Relaxed structures: SnSi13

One point defect at a time was put into SnSi13: Sn-on-Si antisite (site 4 of 13); Si vacancy (site 12 of 13); Si interstitial. The perfect cell has 42 atoms. Its lattice was held, and the atoms relaxed.

SnSi13 (Cm), relaxed in PBEsol (VASP):
{"group": "Cm", "cell": {"a": 6.741, "b": 3.892, "c": 22.453, "beta": 95.74}, "sites": [["Si", "2a", 0.0031, 0.5, 0.5087], ["Si", "2a", 0.0382, 0.5, 0.6141], ["Si", "2a", 0.0684, 0, 0.2056], ["Si", "2a", 0.1034, 0, 0.3102], ["Si", "2a", 0.1422, 0.5, 0.9266], ["Si", "2a", 0.1772, 0.5, 0.032], ["Si", "2a", 0.2162, 0, 0.6481], ["Si", "2a", 0.2511, 0, 0.7534], ["Si", "2a", 0.3251, 0.5, 0.4748], ["Si", "2a", 0.3552, 0, 0.066], ["Si", "2a", 0.3903, 0, 0.1715], ["Si", "2a", 0.4291, 0.5, 0.7873], ["Si", "2a", 0.4642, 0.5, 0.8927], ["Sn", "2a", 0.2863, 0.5, 0.3591]]}

A neutral Sn-on-Si antisite (site 4 of 13) in SnSi13 (Cm), 42-atom cell, relaxed in PBEsol (VASP):
42
Lattice="0 -6.7413 0 -5.8381 3.3706 0 1.946 -1.1235 -22.3399" pbc="T T T"
Si 0.014 -6.732 -21.579
Si -1.947 -3.388 -21.579
Si -3.908 0.009 -21.581
Si -3.883 -2.24 -20.833
Si -0.01 -2.242 -20.833
Si -1.948 1.112 -20.833
Si -3.888 -2.242 -18.487
Si -0.005 -2.244 -18.487
Si -1.949 1.117 -18.487
Si -3.893 -4.491 -17.744
Si -0.003 -4.495 -17.744
Si -1.945 -1.124 -17.726
Si -3.892 -4.487 -15.415
Si -0.006 -4.497 -15.415
Si -1.94 -1.127 -15.4
Sn 0.003 -6.739 -14.319
Sn -1.946 -3.374 -14.319
Sn -3.895 0.002 -14.347
Si -3.892 0 -11.78
Si 0.002 -6.741 -11.745
Si -1.945 -3.373 -11.745
Si 0.011 -2.253 -11.011
Si -3.89 -2.235 -11.011
Si -1.955 1.116 -11.011
Si 0.013 -2.254 -8.664
Si -3.89 -2.234 -8.664
Si -1.957 1.116 -8.664
Si -3.891 -4.472 -7.917
Si -0.019 -4.507 -7.917
Si -1.924 -1.136 -7.915
Si -0.136 -4.572 -5.579
Si -3.892 -4.338 -5.579
Si -1.81 -1.202 -5.578
Sn -3.892 0 -4.754
Si -1.946 -3.371 -4.747
Si 0 0 -4.747
Si -1.947 -3.371 -2.382
Si 0 0.001 -2.382
Si -3.892 0 -2.216
Si -1.927 -5.607 -1.585
Si -3.892 -2.269 -1.585
Si -0.019 -2.236 -1.587

A neutral Si vacancy (site 12 of 13) in SnSi13 (Cm), 42-atom cell, relaxed in PBEsol (VASP):
41
Lattice="0 -6.7413 0 -5.8381 3.3706 0 1.946 -1.1235 -22.3399" pbc="T T T"
Si -1.946 -3.371 -21.646
Si 0 0 -21.646
Si 0.161 -2.34 -21.127
Si -3.892 -2.059 -21.13
Si -2.109 1.029 -21.13
Si 0.048 -2.275 -18.732
Si -3.893 -2.188 -18.735
Si -1.997 1.095 -18.735
Si -3.893 -4.467 -17.92
Si -0.024 -4.507 -17.92
Si -1.926 -1.135 -17.919
Si -3.891 -4.471 -15.548
Si -0.02 -4.507 -15.548
Si -1.929 -1.134 -15.547
Sn -1.944 -3.369 -14.39
Sn -3.895 0.001 -14.445
Sn 0 -0.003 -14.39
Si -1.943 -3.369 -11.763
Si -3.895 0.002 -11.794
Si 0 -0.003 -11.763
Si -3.892 -2.242 -10.985
Si 0.004 -2.249 -10.961
Si -1.951 1.121 -10.985
Si -3.892 -2.245 -8.593
Si 0.001 -2.248 -8.557
Si -1.948 1.122 -8.593
Si -3.879 -4.486 -7.78
Si -0.001 -4.509 -7.78
Si -1.958 -1.117 -7.779
Si -3.868 -4.481 -5.385
Si 0 -4.522 -5.385
Si -1.968 -1.111 -5.385
Si -1.898 -3.344 -4.579
Si 0.001 -0.055 -4.579
Si -3.938 0.027 -4.581
Si -1.831 -3.305 -2.181
Si 0.001 -0.132 -2.181
Si -4.005 0.065 -2.182
Si -3.891 -2.248 -1.625
Si -1.945 1.123 -1.625
Si 0.002 -2.248 -0.745

A neutral Si interstitial in SnSi13 (Cm), 42-atom cell, relaxed in PBEsol (VASP):
43
Lattice="0 -6.7413 0 -5.8381 3.3706 0 1.946 -1.1235 -22.3399" pbc="T T T"
Si -1.947 -3.347 -21.683
Si 0.007 -6.714 -21.632
Si -3.895 0.03 -21.633
Si -1.943 -5.582 -20.924
Si -3.87 -2.223 -20.912
Si -0.021 -2.225 -20.916
Si -1.943 -5.541 -18.595
Si -3.827 -2.201 -18.577
Si -0.063 -2.202 -18.582
Si 0.047 -4.466 -17.894
Si -3.937 2.272 -17.903
Si -1.944 -0.998 -17.764
Si -1.941 -3.393 -16.076
Si 0.02 -4.582 -15.554
Si -3.893 2.151 -15.565
Si -1.936 -1.209 -15.41
Sn -3.923 -0.101 -14.254
Sn 0.055 -0.107 -14.262
Sn -1.932 -4.483 -13.63
Si -0.008 -6.668 -11.64
Si -3.896 0.074 -11.633
Si -1.952 -3.22 -11.406
Si -1.951 -5.547 -10.817
Si -3.945 -2.147 -10.841
Si 0.039 -2.146 -10.838
Si -3.916 -2.216 -8.509
Si 0.014 -2.215 -8.504
Si -1.95 1.123 -8.484
Si -3.887 -4.463 -7.769
Si -0.012 -4.464 -7.768
Si -1.952 -1.12 -7.771
Si -3.89 -4.454 -5.438
Si -0.007 -4.456 -5.438
Si -1.952 -1.099 -5.439
Si -0.007 -6.708 -4.714
Si -1.946 -3.339 -4.692
Si -3.895 0.039 -4.708
Si -0.006 -6.711 -2.382
Si -1.943 -3.341 -2.366
Si -3.892 0.038 -2.374
Si -3.895 -2.216 -1.665
Si -1.943 -5.586 -1.627
Si -0.002 -2.212 -1.628
